Relaxed structures: SnSSe

Sheets with different numbers of layers were taken from layered SnSSe, stacked as in the bulk. Each sheet stands free in vacuum, and its atoms and in-plane lattice relaxed.

SnSSe (Cm), relaxed in PBE+D3(BJ) (VASP):
{"group": "Cm", "cell": {"a": 13.513, "b": 3.756, "c": 8.825, "beta": 103.87}, "sites": [["S", "2a", 0.1372, 0, 0.5252], ["S", "2a", 0.3581, 0.5, 0.4741], ["S", "2a", 0.4742, 0, 0.1958], ["Se", "2a", 0.0328, 0.5, 0.7967], ["Se", "2a", 0.2032, 0, 0.1374], ["Se", "2a", 0.2973, 0.5, 0.8682], ["Sn", "2a", 0.0006, 0, 0.0029], ["Sn", "2a", 0.1658, 0.5, 0.3369], ["Sn", "2a", 0.3308, 0, 0.6628]]}

A sheet of SnSSe (Cm), 1 layer, relaxed in PBE+D3(BJ) (VASP):
9
Lattice="9.8904 -0.0026 0 -0.7097 3.6816 0 0 0 16.2238" pbc="T T F"
Se 2.146 0.414 6.47
Se 8.438 1.627 6.5
S 4.947 2.863 6.673
Sn 0.018 0.003 8.104
Sn 6.323 1.219 8.14
Sn 2.839 2.457 8.105
S 4.205 0.811 9.584
S 0.733 2.051 9.556
Se 7.073 3.273 9.756

A sheet of SnSSe (Cm), 2 layers, relaxed in PBE+D3(BJ) (VASP):
18
Lattice="9.9047 -0.0021 0 -0.7105 3.6858 0 0 0 22.1648" pbc="T T F"
Se 2.143 0.413 6.465
Se 8.458 1.63 6.49
S 4.942 2.864 6.653
Sn 0.02 0.004 8.1
Sn 6.326 1.219 8.109
Sn 2.838 2.458 8.099
S 4.21 0.812 9.568
S 0.739 2.054 9.555
Se 7.073 3.275 9.725
Se 8.561 1.65 12.443
Se 4.938 2.863 12.449
S 2.149 0.414 12.622
Sn 0.053 0.01 14.077
Sn 6.414 1.236 14.052
Sn 2.823 2.456 14.082
S 0.716 2.049 15.547
S 7.125 3.285 15.508
Se 4.286 0.826 15.697
